Computed properties of La2YRu3Si6 (C2/m)

This crystal was modelled from LaFeSi2 (R-3m) by replacing 33.3% of the La by Y in an ordered pattern, then replacing Fe by Ru.

Structure relaxed by r2SCAN in a DFT program. Relaxed separately: the hybrid HSE06, PBEsol and the machine-learned potential PET-OMat-S.

Computing times, on virtual CPUs of a shared AMD EPYC server
Method | k-points | One run
r2SCAN | 6×6×6 | 2.1 min on 1 CPU
PBEsol | 6×6×6 | 76 s on 1 CPU
r2SCAN (second run) | 6×6×6 | 65 s on 1 CPU
HSE06 | 6×6×6 | 86 s on 8 CPUs
PET-OMat-S | n/a | under 1 s on 1 CPU
One run is the wall time to compute the 12-atom cell from scratch, at fixed geometry with those k-points, plus any analysis of its bands, orbitals and charges, which differs between methods.

HSE06 tends to make a metal's bands too wide and its moments too large, so a GGA is often nearer to measurement. The density of states is a broadened average over interpolated bands, and can be 20% or more from the value at the Fermi level itself.

The crystal is monoclinic (C2/m). Its primitive cell in fractional coordinates:
a, b, c = 5.741, 7.057, 7.062 Å; α, β, γ = 59.98°, 114.17°, 101.82°
Si 0.3783 0.6699 0.4562
Si 0.3814 0 0.7967
Si 0.3783 0.3301 0.1261
Si 0.6186 0 0.2033
Si 0.6217 0.3301 0.5438
Si 0.6217 0.6699 0.8739
Ru 0.5 0 0.5
Ru 0.5 0.3332 0.8334
Ru 0.5 0.6668 0.1666
Y 0 0 0
La 0 0.3334 0.3333
La 0 0.6666 0.6667

Property | r2SCAN | HSE06 | PBEsol | PET-OMat-S
Formation energy (eV/atom) | −0.775 | −0.838 | −0.776 | −0.729
Volume per atom (Å³) | 18.83 | 18.58 | 18.36 | 18.91
Bulk modulus (GPa) | n/a | n/a | 131 | 113
Density of states within 0.4 eV of E_F (states/eV per atom) | 0.57 | 0.48 | 0.60 | n/a
Shear modulus (GPa) | n/a | n/a | 41 | 30
Debye temperature from elasticity (K) | n/a | n/a | 323 | 279

It has no band gap in r2SCAN. It has none in HSE06 either.

At 0 K, r2SCAN finds no imaginary vibration at the zone centre.